Crystal record: RuCo4Al5 (Cmmm)

The starting structure is that of CoAl (Pm-3m), with 1/5 of the Co replaced by Ru in one ordered arrangement.

How was it computed?
r2SCAN: meta-GGA DFT (VASP), gave the structure
MACE-MPA-0: machine-learned potential, relaxed for itself

Computing times, on virtual CPUs of a shared Intel Xeon server
Method | k-points | One run
r2SCAN (VASP) | 10×7×7 | not given
r2SCAN (GPAW) | 10×7×7 | 7.8 min on 8 CPUs
LAK (VASP) | 10×7×7 | not given
MACE-MPA-0 | n/a | under 1 s on 1 CPU
One run is the wall time to compute the 10-atom cell from scratch, at fixed geometry with those k-points, plus any analysis of its bands, orbitals and charges, which differs between methods.

The properties listed below are for a state with no moment on Co. The density of states is a broadened average over interpolated bands, and can be 20% or more from the value at the Fermi level itself.

Where are the atoms?
data_RuCo4Al5
_symmetry_space_group_name_H-M 'Cmmm'
_symmetry_Int_Tables_number 65
_cell_length_a 4.03
_cell_length_b 20.146
_cell_length_c 2.883
_cell_angle_alpha 90
_cell_angle_beta 90
_cell_angle_gamma 90
loop_
_atom_site_label
_atom_site_fract_x
_atom_site_fract_y
_atom_site_fract_z
Al1 0 0.2996 0
Al2 0 0.1023 0
Al3 0 0.5 0
Co1 0 0.3964 0.5
Co2 0 0.2014 0.5
Ru1 0 0 0.5

What does the calculation predict?
Property | r2SCAN | MACE-MPA-0
Formation energy (eV/atom) | −0.607 | −0.617
Volume per atom (Å³) | 11.71 | 12.05
Bulk modulus (GPa) | n/a | 190
Density of states at E_F (states/eV per atom) | 0.24 | n/a

It has no band gap in r2SCAN, and the states at the Fermi level are mainly Co d.

What is known of its stability?
At 0 K, MACE-MPA-0 finds no imaginary vibration in a supercell of 80 atoms.